Relaxed structures: In4Ga3AlN8

Biaxial strain was applied to In4Ga3AlN8 in the (001) plane. Positive strain is tensile. Indices refer to the conventional cell of the ordered crystal (Pm). The atoms and the rest of the lattice relaxed, so that the only stress is the imposed one.

In4Ga3AlN8 (Pm), -2% biaxial strain in the (001) plane, relaxed in PBE (VASP):
{"group": "Pm", "cell": {"a": 7.847, "b": 3.302, "c": 8.232, "beta": 93.41}, "sites": [["Al", "1b", 0.0754, 0.5, 0.4041], ["Ga", "1a", 0.3275, 0, 0.1777], ["Ga", "1a", 0.9239, 0, 0.0988], ["Ga", "1b", 0.6672, 0.5, 0.3264], ["In", "1a", 0.4054, 0, 0.5691], ["In", "1a", 0.8332, 0, 0.6579], ["In", "1b", 0.1628, 0.5, 0.8401], ["In", "1b", 0.5892, 0.5, 0.9326], ["N", "1a", 0.1454, 0, 0.0041], ["N", "1a", 0.2007, 0, 0.3786], ["N", "1a", 0.6455, 0, 0.4542], ["N", "1a", 0.7585, 0, 0.9089], ["N", "1b", 0.4036, 0.5, 0.732], ["N", "1b", 0.4686, 0.5, 0.1643], ["N", "1b", 0.8946, 0.5, 0.233], ["N", "1b", 0.9983, 0.5, 0.6182]]}

In4Ga3AlN8 (Pm), -1% biaxial strain in the (001) plane, relaxed in PBE (VASP):
{"group": "Pm", "cell": {"a": 7.927, "b": 3.336, "c": 8.165, "beta": 93.48}, "sites": [["Al", "1b", 0.076, 0.5, 0.4043], ["Ga", "1a", 0.3273, 0, 0.1775], ["Ga", "1a", 0.9239, 0, 0.0988], ["Ga", "1b", 0.6674, 0.5, 0.3263], ["In", "1a", 0.4069, 0, 0.5689], ["In", "1a", 0.835, 0, 0.6577], ["In", "1b", 0.1641, 0.5, 0.8402], ["In", "1b", 0.5901, 0.5, 0.932], ["N", "1a", 0.1445, 0, 0.0036], ["N", "1a", 0.2001, 0, 0.3794], ["N", "1a", 0.6459, 0, 0.4539], ["N", "1a", 0.7567, 0, 0.9094], ["N", "1b", 0.4032, 0.5, 0.7314], ["N", "1b", 0.4672, 0.5, 0.1646], ["N", "1b", 0.8946, 0.5, 0.233], ["N", "1b", 0.9971, 0.5, 0.6189]]}

In4Ga3AlN8 (Pm), +1% biaxial strain in the (001) plane, relaxed in PBE (VASP):
{"group": "Pm", "cell": {"a": 8.035, "b": 3.403, "c": 8.087, "beta": 93.54}, "sites": [["Al", "1b", 0.4046, 0.5, 0.0768], ["Ga", "1a", 0.0985, 0, 0.9238], ["Ga", "1a", 0.1771, 0, 0.3266], ["Ga", "1b", 0.3261, 0.5, 0.6678], ["In", "1a", 0.5686, 0, 0.4096], ["In", "1a", 0.6571, 0, 0.8383], ["In", "1b", 0.8402, 0.5, 0.1663], ["In", "1b", 0.931, 0.5, 0.5916], ["N", "1a", 0.0023, 0, 0.1429], ["N", "1a", 0.3813, 0, 0.1991], ["N", "1a", 0.4534, 0, 0.6469], ["N", "1a", 0.9105, 0, 0.7532], ["N", "1b", 0.1655, 0.5, 0.4648], ["N", "1b", 0.233, 0.5, 0.8948], ["N", "1b", 0.6205, 0.5, 0.9949], ["N", "1b", 0.7303, 0.5, 0.4025]]}

In4Ga3AlN8 (Pm), +2% biaxial strain in the (001) plane, relaxed in PBE (VASP):
{"group": "Pm", "cell": {"a": 7.971, "b": 3.437, "c": 8.167, "beta": 93.53}, "sites": [["Al", "1b", 0.4048, 0.5, 0.0771], ["Ga", "1a", 0.0983, 0, 0.9237], ["Ga", "1a", 0.1769, 0, 0.3261], ["Ga", "1b", 0.3261, 0.5, 0.668], ["In", "1a", 0.5685, 0, 0.4107], ["In", "1a", 0.6568, 0, 0.8397], ["In", "1b", 0.8401, 0.5, 0.1673], ["In", "1b", 0.9305, 0.5, 0.5922], ["N", "1a", 0.0015, 0, 0.1423], ["N", "1a", 0.3823, 0, 0.1987], ["N", "1a", 0.4531, 0, 0.6474], ["N", "1a", 0.911, 0, 0.7517], ["N", "1b", 0.1661, 0.5, 0.4638], ["N", "1b", 0.2329, 0.5, 0.8951], ["N", "1b", 0.6214, 0.5, 0.9938], ["N", "1b", 0.7298, 0.5, 0.4023]]}

In4Ga3AlN8 (Pm), +2% biaxial strain in the (001) plane, other dimensions held, relaxed in PBE (VASP):
{"group": "Pm", "cell": {"a": 8.1, "b": 3.437, "c": 8.167, "beta": 93.59}, "sites": [["Al", "1b", 0.4049, 0.5, 0.0767], ["Ga", "1a", 0.0979, 0, 0.9236], ["Ga", "1a", 0.1772, 0, 0.326], ["Ga", "1b", 0.3262, 0.5, 0.6676], ["In", "1a", 0.5691, 0, 0.4101], ["In", "1a", 0.657, 0, 0.839], ["In", "1b", 0.8403, 0.5, 0.1668], ["In", "1b", 0.9307, 0.5, 0.5917], ["N", "1a", 0.0019, 0, 0.1426], ["N", "1a", 0.3816, 0, 0.1995], ["N", "1a", 0.4537, 0, 0.647], ["N", "1a", 0.9103, 0, 0.7526], ["N", "1b", 0.1652, 0.5, 0.4649], ["N", "1b", 0.2331, 0.5, 0.8951], ["N", "1b", 0.6207, 0.5, 0.9946], ["N", "1b", 0.7302, 0.5, 0.4022]]}
